Relaxed structures: SrCr2O5

In SrCr2O5, every Sr atom was replaced by Ca, Ba or Pb. Each began in the structure of SrCr2O5, and the atoms and the lattice relaxed within its symmetry.

CaCr2O5 (P21/m), spin-polarized, not the ground state, relaxed in PBEsol:
{"group": "P2_1/m", "cell": {"a": 4.766, "b": 3.554, "c": 11.3, "beta": 90.29}, "sites": [["Ca", "2e", 0.115, 0.25, 0.2496], ["Cr", "2e", 0.4129, 0.25, 0.597], ["Cr", "2e", 0.4176, 0.25, 0.9025], ["O", "2e", 0.0704, 0.25, 0.6258], ["O", "2e", 0.0736, 0.25, 0.8715], ["O", "2e", 0.4452, 0.75, 0.2512], ["O", "2e", 0.4587, 0.25, 0.0737], ["O", "2e", 0.4649, 0.25, 0.427]]}

CaCr2O5 (P21/m), spin-polarized, not the ground state, relaxed in r2SCAN (doubtful):
{"group": "P2_1/m", "cell": {"a": 4.844, "b": 3.569, "c": 11.286, "beta": 92.2}, "sites": [["Ca", "2e", 0.1137, 0.25, 0.2471], ["Cr", "2e", 0.3974, 0.25, 0.5934], ["Cr", "2e", 0.4321, 0.25, 0.9003], ["O", "2e", 0.0653, 0.25, 0.6154], ["O", "2e", 0.0865, 0.25, 0.8638], ["O", "2e", 0.434, 0.25, 0.0761], ["O", "2e", 0.4416, 0.75, 0.2609], ["O", "2e", 0.4834, 0.25, 0.4295]]}

BaCr2O5 (started in Pmmn), spin-polarized, relaxed in r2SCAN:
{"group": "P2_1/m", "cell": {"a": 5.554, "b": 3.975, "c": 10.197, "beta": 90.01}, "sites": [["Ba", "2e", 0.0736, 0.25, 0.2499], ["Cr", "2e", 0.4193, 0.25, 0.5928], ["Cr", "2e", 0.4194, 0.25, 0.9072], ["O", "2e", 0.119, 0.25, 0.8955], ["O", "2e", 0.119, 0.25, 0.6046], ["O", "2e", 0.4207, 0.75, 0.25], ["O", "2e", 0.4661, 0.75, 0.9263], ["O", "2e", 0.4661, 0.75, 0.5737]]}

PbCr2O5 (P21/m), spin-polarized, not the ground state, relaxed in r2SCAN:
{"group": "P2_1/m", "cell": {"a": 5.144, "b": 3.884, "c": 10.506, "beta": 90.0}, "sites": [["Cr", "2e", 0.4143, 0.75, 0.0932], ["Cr", "2e", 0.4144, 0.75, 0.4068], ["O", "2e", 0.0911, 0.75, 0.1121], ["O", "2e", 0.0911, 0.75, 0.3879], ["O", "2e", 0.4254, 0.25, 0.75], ["O", "2e", 0.474, 0.25, 0.073], ["O", "2e", 0.4741, 0.25, 0.427], ["Pb", "2e", 0.084, 0.75, 0.75]]}

CaCr2O5 (P21/m), held on the lattice of SrCr2O5, spin-polarized, relaxed in PBEsol:
{"group": "P2_1/m", "cell": {"a": 4.934, "b": 3.814, "c": 10.724, "beta": 90.04}, "sites": [["Ca", "2e", 0.1103, 0.25, 0.25], ["Cr", "2e", 0.4151, 0.25, 0.5953], ["Cr", "2e", 0.4155, 0.25, 0.9046], ["O", "2e", 0.0825, 0.25, 0.6249], ["O", "2e", 0.0828, 0.25, 0.8747], ["O", "2e", 0.4209, 0.75, 0.2502], ["O", "2e", 0.4995, 0.75, 0.574], ["O", "2e", 0.4999, 0.25, 0.0742]]}

CaCr2O5 (started in P21/m), held on the lattice of SrCr2O5, spin-polarized, relaxed in r2SCAN:
{"group": "Pmmn", "origin": 2, "cell": {"a": 3.894, "b": 10.526, "c": 5.006}, "sites": [["Ca", "2a", 0.25, 0.25, 0.1067], ["Cr", "4e", 0.25, 0.5948, 0.4157], ["O", "2b", 0.25, 0.75, 0.5902], ["O", "4e", 0.25, 0.0755, 0.5108], ["O", "4e", 0.25, 0.6217, 0.0864]]}
